Monoclinic Au2Ni3Sb2 from first principles

This crystal was derived from Au2Ni3Sn2 (Cm; itself made from Ni3Sn4 by substitution) by replacing Sn by Sb.

We optimised the atoms and lattice with plane-wave PBE in VASP, keeping the symmetry. For comparison we relaxed it with the machine-learned potential MACE-MPA-0.

Computing times, on virtual CPUs of a shared server
Method | k-points | One run
PBE (VASP) | 9×9×7 | 3.4 min on 2 CPUs
r2SCAN (VASP) | 9×9×7 | 8.4 min on 6 CPUs
MACE-MPA-0 | n/a | under 1 s on 1 CPU
One run is the wall time to compute the 7-atom cell from scratch, at fixed geometry with those k-points, plus any analysis of its bands, orbitals and charges, which differs between methods.

The density of states is a broadened average over interpolated bands, and can be 20% or more from the value at the Fermi level itself. The properties listed below are for a state with no moment on Ni.

The crystal is monoclinic (Cm). Its primitive cell in fractional coordinates:
a, b, c = 6.28, 6.28, 5.304 Å; α, β, γ = 108.49°, 108.49°, 37.32°
Ni 0.0004 0.0004 0.9629
Ni 0.2011 0.2011 0.356
Ni 0.7791 0.7791 0.6818
Sb 0.5556 0.5556 0.2763
Sb 0.1946 0.1946 0.859
Au 0.4302 0.4302 0.6368
Au 0.8391 0.8391 0.2273

Property | Method and value
Formation energy (eV/atom) | PBE gives −0.089, MACE-MPA-0 gives −0.081
Volume per atom (Å³) | PBE gives 17.07, MACE-MPA-0 gives 17.20
Bulk modulus (GPa) | MACE-MPA-0 gives 101
Density of states at E_F (states/eV per atom) | PBE gives 0.58

It has no band gap in PBE, and the states at the Fermi level are mainly Ni d.

At 0 K, MACE-MPA-0 finds no imaginary vibration in a supercell of 56 atoms.